Computed properties of La3Rh2PtSn3 (P-62m)

The starting structure is a calculated one from the Open Quantum Materials Database.

r2SCAN: meta-GGA DFT (our DFT code), gave the structure
HSE06: hybrid DFT (our DFT code), at the r2SCAN geometry
PBEsol: plane-wave DFT (our DFT code), relaxed for itself
SevenNet-0: machine-learned potential, relaxed for itself

Computing times, on virtual CPUs of a shared AMD EPYC server
Method | k-points | One run
r2SCAN (our DFT code) | 5×5×8 | 87 s on 1 CPU
r2SCAN (VASP) | 5×5×8 | not given
PBEsol (our DFT code) | 5×5×8 | 49 s on 1 CPU
r2SCAN+SOC (our DFT code) | 5×5×8 | 1.9 min on 2 CPUs
HSE06 (our DFT code) | 5×5×8 | 2.5 min on 8 CPUs
SevenNet-0 | n/a | under 1 s on 1 CPU
PBEsol+DMFT (w2dynamics) | 8×6×6 | not given
One run is the wall time to compute the 9-atom cell from scratch, at fixed geometry with those k-points, plus any analysis of its bands, orbitals and charges, which differs between methods. DMFT's k-points and times are for primitive cells, which can have fewer atoms, and one run covers its bands and all the iterations of its loop.

HSE06 tends to make a metal's bands too wide and its moments too large, so a GGA is often nearer to measurement. The density of states is a broadened average over interpolated bands, and can be 20% or more from the value at the Fermi level itself. The k-mesh alone can make changes of about 3% in the density of states, so its trend here is hardly resolved.

The crystal is hexagonal (P-62m). Its primitive cell in fractional coordinates:
a, b, c = 7.584, 7.584, 4.205 Å; α, β, γ = 90°, 90°, 120°
Rh 0.3333 0.6667 0.5
Rh 0.6667 0.3333 0.5
Sn 0.7499 0 0.5
Sn 0.2501 0.2501 0.5
Sn 0 0.7499 0.5
La 0.417 0 0
La 0.583 0.583 0
La 0 0.417 0
Pt 0 0 0

At 0 K, PBEsol finds no imaginary vibration at the zone centre.

Formation energy (eV/atom): r2SCAN gives −1.000, PBEsol gives −0.952, SevenNet-0 gives −0.950
Volume per atom (Å³): r2SCAN gives 23.27, PBEsol gives 22.52, SevenNet-0 gives 23.63
Bulk modulus (GPa): PBEsol gives 107, SevenNet-0 gives 94
Density of states at E_F (states/eV per atom): r2SCAN gives 0.55, HSE06 gives 0.45, PBEsol gives 0.59
Shear modulus (GPa): PBEsol gives 44, SevenNet-0 gives 20
Debye temperature from elasticity (K): PBEsol gives 252, SevenNet-0 gives 173
Highest phonon at Γ (cm⁻¹): PBEsol gives 175, SevenNet-0 gives 159

It has no band gap in r2SCAN, and the states at the Fermi level are mainly La d, Sn p and Rh d. It has none in HSE06 either. Dynamical mean-field theory (PBEsol+DMFT in w2dynamics; U = 4.5 eV and J = 0.67 eV on Rh d; no 4f states) describes the paramagnet at 600 K. Such results depend on U and J. The paramagnet is a Fermi liquid. It has a mass enhancement of 1.0 and no large unscreened d moment.